Relaxed structures: AuAl

Films of AuAl with (100) faces were cut to different thicknesses. Each has the bulk's composition, and bare surfaces. The in-plane lattice was held at the bulk's, and all atoms relaxed.

AuAl (Pnma), relaxed in rVV10 (our DFT code):
{"group": "Pnma", "cell": {"a": 6.274, "b": 3.596, "c": 6.432}, "sites": [["Al", "4c", 0.1779, 0.25, 0.929], ["Au", "4c", 0.0076, 0.25, 0.31]]}

The (100) surface of AuAl (Pnma), 6.2 Å film, relaxed in r2SCAN (our DFT code):
8
Lattice="6.2976 0 0 0 3.5478 0 0 0 18.2777" pbc="T T F"
Al 2.696 0.887 6.687
Au 5.1 0.887 7.583
Au 1.132 2.661 7.559
Al 3.667 2.661 8.735
Al 0.518 0.887 9.542
Au 4.281 0.887 10.719
Au 1.951 2.661 10.694
Al 5.845 2.661 11.591

The (100) surface of AuAl (Pnma), 6.2 Å film, relaxed in PBEsol (GPAW):
8
Lattice="6.2921 0 0 0 3.5266 0 0 0 18.2777" pbc="T T F"
Al 2.699 0.882 6.672
Au 5.106 0.882 7.559
Au 1.12 2.645 7.567
Al 3.659 2.645 8.737
Al 0.513 0.882 9.541
Au 4.266 0.882 10.711
Au 1.96 2.645 10.719
Al 5.845 2.645 11.606

The (100) surface of AuAl (Pnma), 6.2 Å film, relaxed in rVV10 (our DFT code):
8
Lattice="6.4315 0 0 0 3.597 0 0 0 18.2777" pbc="T T F"
Al 2.772 0.899 6.591
Au 1.176 2.698 7.524
Au 5.2 0.899 7.552
Al 3.715 2.698 8.727
Al 0.499 0.899 9.551
Au 1.985 2.698 10.726
Au 4.392 0.899 10.753
Al 5.987 2.698 11.687

The (100) surface of AuAl (Pnma), 6.2 Å film, relaxed in r2SCAN+SOC (our DFT code):
8
Lattice="6.1831 0 0 0 3.6706 0 0 0 18.2777" pbc="T T F"
Al 2.597 0.918 6.797
Au 5.021 0.918 7.618
Au 1.091 2.753 7.591
Al 3.656 2.753 8.718
Al 0.565 0.918 9.559
Au 4.183 0.918 10.686
Au 1.93 2.753 10.66
Al 5.689 2.753 11.481

The (100) surface of AuAl (Pnma), 9.3 Å film, relaxed in r2SCAN (our DFT code):
12
Lattice="6.2976 0 0 0 3.5478 0 0 0 21.3682" pbc="T T F"
Al 2.612 0.887 6.738
Au 5.064 0.887 7.519
Au 1.076 2.661 7.61
Al 3.726 2.661 8.71
Al 0.395 0.887 9.571
Au 1.962 2.661 10.63
Au 4.335 0.887 10.738
Al 5.903 2.661 11.798
Al 2.571 0.887 12.659
Au 5.222 0.887 13.758
Au 1.234 2.661 13.849
Al 3.685 2.661 14.63

The (100) surface of AuAl (Pnma), 9.3 Å film, relaxed in PBEsol (GPAW):
12
Lattice="6.2921 0 0 0 3.5266 0 0 0 21.3682" pbc="T T F"
Al 2.643 0.882 6.713
Au 5.095 0.882 7.481
Au 1.092 2.645 7.62
Al 3.735 2.645 8.71
Al 0.397 0.882 9.565
Au 1.968 2.645 10.648
Au 4.324 0.882 10.72
Al 5.895 2.645 11.803
Al 2.557 0.882 12.658
Au 5.2 0.882 13.749
Au 1.197 2.645 13.887
Al 3.649 2.645 14.655

The (100) surface of AuAl (Pnma), 9.3 Å film, relaxed in rVV10 (our DFT code):
12
Lattice="6.4315 0 0 0 3.597 0 0 0 21.3682" pbc="T T F"
Al 2.696 0.899 6.565
Au 5.153 0.899 7.483
Au 1.125 2.698 7.515
Al 3.727 2.698 8.662
Al 0.417 0.899 9.533
Au 4.452 0.899 10.706
Au 1.98 2.698 10.662
Al 6.015 2.698 11.836
Al 2.705 0.899 12.706
Au 5.307 0.899 13.854
Au 1.278 2.698 13.885
Al 3.735 2.698 14.803

The (100) surface of AuAl (Pnma), 9.3 Å film, relaxed in r2SCAN+SOC (our DFT code):
12
Lattice="6.1831 0 0 0 3.6706 0 0 0 21.3682" pbc="T T F"
Al 2.5 0.918 6.851
Au 4.965 0.918 7.568
Au 1.02 2.753 7.649
Al 3.705 2.753 8.716
Al 0.427 0.918 9.598
Au 1.941 2.753 10.623
Au 4.243 0.918 10.745
Al 5.756 2.753 11.77
Al 2.478 0.918 12.652
Au 5.164 0.918 13.72
Au 1.218 2.753 13.801
Al 3.683 2.753 14.517

The (100) surface of AuAl (Pnma), 12.4 Å film, relaxed in r2SCAN (our DFT code):
16
Lattice="6.2976 0 0 0 3.5478 0 0 0 24.4587" pbc="T T F"
Al 2.661 0.887 6.652
Au 1.104 2.661 7.528
Au 5.054 0.887 7.578
Al 3.634 2.661 8.696
Al 0.485 0.887 9.531
Au 4.362 0.887 10.678
Au 1.999 2.661 10.734
Al 5.891 2.661 11.74
Al 2.742 0.887 12.719
Au 5.148 0.887 13.725
Au 1.214 2.661 13.781
Al 3.634 2.661 14.928
Al 0.485 0.887 15.763
Au 4.253 0.887 16.93
Au 1.905 2.661 16.881
Al 5.81 2.661 17.807

The (100) surface of AuAl (Pnma), 12.4 Å film, relaxed in PBEsol (GPAW):
16
Lattice="6.2921 0 0 0 3.5266 0 0 0 24.4587" pbc="T T F"
Al 2.667 0.882 6.624
Au 5.068 0.882 7.544
Au 1.096 2.645 7.537
Al 3.627 2.645 8.69
Al 0.486 0.882 9.526
Au 4.347 0.882 10.651
Au 1.999 2.645 10.753
Al 5.879 2.645 11.744
Al 2.733 0.882 12.714
Au 5.145 0.882 13.705
Au 1.201 2.645 13.808
Al 3.632 2.645 14.933
Al 0.481 0.882 15.769
Au 4.242 0.882 16.922
Au 1.922 2.645 16.914
Al 5.814 2.645 17.835

The (100) surface of AuAl (Pnma), 12.4 Å film, relaxed in rVV10 (our DFT code):
16
Lattice="6.4315 0 0 0 3.597 0 0 0 24.4587" pbc="T T F"
Al 2.733 0.899 6.478
Au 1.148 2.698 7.436
Au 5.155 0.899 7.498
Al 3.678 2.698 8.627
Al 0.495 0.899 9.47
Au 4.469 0.899 10.643
Au 2.027 2.698 10.715
Al 6.022 2.698 11.739
Al 2.806 0.899 12.719
Au 5.242 0.899 13.743
Au 1.253 2.698 13.816
Al 3.711 2.698 14.989
Al 0.462 0.899 15.831
Au 4.364 0.899 17.023
Au 1.939 2.698 16.96
Al 5.948 2.698 17.981

The (100) surface of AuAl (Pnma), 12.4 Å film, relaxed in r2SCAN+SOC (our DFT code):
16
Lattice="6.1831 0 0 0 3.6706 0 0 0 24.4587" pbc="T T F"
Al 2.564 0.918 6.835
Au 4.987 0.918 7.658
Au 1.076 2.753 7.657
Al 3.646 2.753 8.736
Al 0.5 0.918 9.617
Au 4.262 0.918 10.7
Au 1.97 2.753 10.738
Al 5.729 2.753 11.745
Al 2.637 0.918 12.714
Au 5.061 0.918 13.72
Au 1.17 2.753 13.759
Al 3.592 2.753 14.841
Al 0.554 0.918 15.722
Au 4.168 0.918 16.801
Au 1.895 2.753 16.8
Al 5.655 2.753 17.624

The (100) surface of AuAl (Pnma), 15.5 Å film, relaxed in r2SCAN (our DFT code):
20
Lattice="6.2976 0 0 0 3.5478 0 0 0 27.5492" pbc="T T F"
Al 2.758 0.887 6.715
Au 5.17 0.887 7.504
Au 1.221 2.661 7.585
Al 3.801 2.661 8.707
Al 0.485 0.887 9.543
Au 4.391 0.887 10.705
Au 2.031 2.661 10.684
Al 5.941 2.661 11.753
Al 2.677 0.887 12.682
Au 5.115 0.887 13.696
Au 1.183 2.661 13.853
Al 3.62 2.661 14.868
Al 0.357 0.887 15.796
Au 1.906 2.661 16.844
Au 4.267 0.887 16.865
Al 5.812 2.661 18.006
Al 2.497 0.887 18.842
Au 5.077 0.887 19.964
Au 1.127 2.661 20.045
Al 3.54 2.661 20.834

The (100) surface of AuAl (Pnma), 15.5 Å film, relaxed in PBEsol (GPAW):
20
Lattice="6.2921 0 0 0 3.5266 0 0 0 27.5492" pbc="T T F"
Al 2.77 0.882 6.7
Au 5.196 0.882 7.461
Au 1.219 2.645 7.594
Al 3.82 2.645 8.704
Al 0.486 0.882 9.534
Au 4.383 0.882 10.687
Au 2.04 2.645 10.689
Al 5.944 2.645 11.755
Al 2.669 0.882 12.676
Au 5.116 0.882 13.672
Au 1.176 2.645 13.877
Al 3.624 2.645 14.874
Al 0.348 0.882 15.794
Au 4.252 0.882 16.86
Au 1.909 2.645 16.862
Al 5.806 2.645 18.015
Al 2.472 0.882 18.845
Au 5.073 0.882 19.955
Au 1.096 2.645 20.088
Al 3.522 2.645 20.849

The (100) surface of AuAl (Pnma), 15.5 Å film, relaxed in rVV10 (our DFT code):
20
Lattice="6.4315 0 0 0 3.597 0 0 0 27.5492" pbc="T T F"
Al 2.803 0.899 6.535
Au 5.241 0.899 7.413
Au 1.231 2.698 7.457
Al 3.807 2.698 8.62
Al 0.477 0.899 9.46
Au 4.477 0.899 10.64
Au 2.03 2.698 10.654
Al 6.043 2.698 11.731
Al 2.746 0.899 12.66
Au 5.213 0.899 13.7
Au 1.219 2.698 13.849
Al 3.685 2.698 14.889
Al 0.389 0.899 15.818
Au 4.402 0.899 16.895
Au 1.955 2.698 16.909
Al 5.955 2.698 18.089
Al 2.624 0.899 18.929
Au 5.2 0.899 20.092
Au 1.191 2.698 20.136
Al 3.628 2.698 21.014

The (100) surface of AuAl (Pnma), 15.5 Å film, relaxed in r2SCAN+SOC (our DFT code):
20
Lattice="6.1831 0 0 0 3.6706 0 0 0 27.5492" pbc="T T F"
Al 2.579 0.918 6.865
Au 5.011 0.918 7.666
Au 1.095 2.753 7.677
Al 3.686 2.753 8.759
Al 0.521 0.918 9.626
Au 1.991 2.753 10.746
Au 4.286 0.918 10.753
Al 5.774 2.753 11.772
Al 2.585 0.918 12.72
Au 5.036 0.918 13.697
Au 1.147 2.753 13.852
Al 3.598 2.753 14.829
Al 0.409 0.918 15.777
Au 4.192 0.918 16.803
Au 1.897 2.753 16.796
Al 5.662 2.753 17.923
Al 2.497 0.918 18.791
Au 5.088 0.918 19.872
Au 1.172 2.753 19.883
Al 3.604 2.753 20.684
